PdGaAl2 (P4/mmm)

PdGaAl2 was derived from PdCdZn2 (P4/mmm; itself made from CuZn by substitution) by replacing Cd by Ga, then replacing Zn by Al.

VASP relaxed the cell in PBEsol, with PBE PAW potentials (Al, Ga_d, Pd), a 500 eV cutoff, Gaussian smearing of 0.1 eV. A copy was also relaxed with the machine-learned potential PET-OMAD-S.

Computing times, on virtual CPUs of a shared server
Method | k-points | One run
PBEsol (VASP) | 12×12×8 | not given
SCAN (GPAW) | 12×12×8 | 4.9 min on 2 CPUs
PET-OMAD-S | n/a | under 1 s on 1 CPU
One run is the wall time to compute the 4-atom cell from scratch, at fixed geometry with those k-points, plus any analysis of its bands, orbitals and charges, which differs between methods.

A machine-learned potential finds that this structure, once disturbed, distorts and gains at least 12 meV per atom. The density of states is a broadened average over interpolated bands, and can be 20% or more from the value at the Fermi level itself. The Fermi velocity is from interpolated bands, which at times puts it 10 to 20% too low.

{"space_group": "P4/mmm (No. 123)", "abc_angstrom": [3.385, 3.385, 5.305], "angles": [90, 90, 90], "sites": [["Al", "2h", 0.5, 0.5, 0.2513], ["Pd", "1b", 0, 0, 0.5], ["Ga", "1a", 0, 0, 0]]}

Property | PBEsol | PET-OMAD-S
Formation energy (eV/atom) | −0.373 | −0.383
Volume per atom (Å³) | 15.20 | 15.15
Density of states at E_F (states/eV per atom) | 0.30 | n/a
Mean Fermi velocity (10⁵ m/s) | 10.2 | n/a

It has no band gap in PBEsol.

At 0 K, PET-OMAD-S finds it unstable against strain.